Tetragonal Sr2ScNbO6 from first principles

The starting structure is that of SrTiO3 (I4/mcm), with Ti replaced by equal parts of Sc and Nb in one ordered arrangement.

How was it computed?
VASP relaxed the cell in PBE, with PBE PAW potentials (O, Sc_sv, Sr_sv, Nb_sv), a 520 eV cutoff, Gaussian smearing of 0.02 eV. That geometry also served for the hybrid HSE06 (VASP) and mBJ (VASP). A copy was also relaxed with the machine-learned potential SevenNet-l3i5.

Computing times, on virtual CPUs of a shared server
Method | k-points | One run
PBE (VASP) | 6×6×6 | 2.7 min on 1 CPU
mBJ (VASP) | 6×6×6 | 22 min on 1 CPU
HSE06 (VASP) | 3×3×3 | 7 min on 4 CPUs
SevenNet-l3i5 | n/a | under 1 s on 1 CPU
One run is the wall time to compute the 10-atom cell from scratch, at fixed geometry with those k-points, plus any analysis of its bands, orbitals and charges, which differs between methods.

Where are the atoms?
The crystal is tetragonal (I4/m). Its primitive cell in POSCAR format:
Sr2ScNbO6
1.0
-2.8558 2.8558 -4.1074
2.8558 -2.8558 -4.1074
-2.8558 -2.8558 4.1074
O Sc Sr Nb
6 1 2 1
Direct
0.7093 0.1952 0.9045
0.8048 0.7093 0.5141
0.1952 0.2907 0.4859
0.2907 0.8048 0.0955
0.2437 0.2437 0
0.7563 0.7563 0
0.5 0.5 0
0.75 0.25 0.5
0.25 0.75 0.5
0 0 0

What is known of its stability?
At 0 K, SevenNet-l3i5 finds it unstable, with imaginary vibration at the zone centre (down to 67i cm⁻¹).

What does the calculation predict?
Band gap (eV): PBE gives 3.01, HSE06 gives 4.48, mBJ gives 3.88
Formation energy (eV/atom): PBE gives −3.152, SevenNet-l3i5 gives −3.084
Volume per atom (Å³): PBE gives 13.40, SevenNet-l3i5 gives 13.55

In PBE the gap is nearly direct; the valence edge is mainly O p; the conduction edge is mainly Nb d and Sc d.

What has been measured?
A sample of this composition has been made, with a cell that fits P21/c (Barnes et al., 2006).